Relaxed structures: GaAl7

A uniaxial stress strained GaAl7 along [010]. Positive strain is tensile. Indices refer to the conventional cell of the ordered crystal (Cmmm). On the cubic axes of the simpler crystal in which Al and Ga aren't told apart, [010] is of the type <110>. The atoms and the rest of the lattice relaxed, so that the only stress is the imposed one.

GaAl7 (Cmmm), -1% uniaxial strain along [010], relaxed in PBEsol (GPAW) (doubtful: the k-mesh, or the interpolation on it, may be too coarse):
{"group": "Cmmm", "cell": {"a": 8.238, "b": 11.256, "c": 2.817}, "sites": [["Al", "2d", 0, 0, 0.5], ["Al", "4j", 0, 0.2515, 0.5], ["Al", "8p", 0.2469, 0.1256, 0], ["Ga", "2c", 0, 0.5, 0.5]]}

GaAl7 (Cmmm), -2% uniaxial strain along [010], relaxed in PBEsol (GPAW) (doubtful: the k-mesh, or the interpolation on it, may be too coarse):
{"group": "Cmmm", "cell": {"a": 8.177, "b": 11.143, "c": 2.855}, "sites": [["Al", "2d", 0, 0, 0.5], ["Al", "4j", 0, 0.2512, 0.5], ["Al", "8p", 0.2468, 0.1256, 0], ["Ga", "2c", 0, 0.5, 0.5]]}

GaAl7 (Cmmm), -3% uniaxial strain along [010], relaxed in PBEsol (GPAW) (doubtful: the k-mesh, or the interpolation on it, may be too coarse):
{"group": "Cmmm", "cell": {"a": 8.195, "b": 11.029, "c": 2.86}, "sites": [["Al", "2d", 0, 0, 0.5], ["Al", "4j", 0, 0.2513, 0.5], ["Al", "8p", 0.2467, 0.1256, 0], ["Ga", "2c", 0, 0.5, 0.5]]}

GaAl7 (Cmmm), -3% uniaxial strain along [010], other dimensions held, relaxed in PBEsol (GPAW) (doubtful: the k-mesh, or the interpolation on it, may be too coarse):
{"group": "Cmmm", "cell": {"a": 8.222, "b": 11.029, "c": 2.804}, "sites": [["Al", "2d", 0, 0, 0.5], ["Al", "4j", 0, 0.2516, 0.5], ["Al", "8p", 0.2466, 0.1256, 0], ["Ga", "2c", 0, 0.5, 0.5]]}
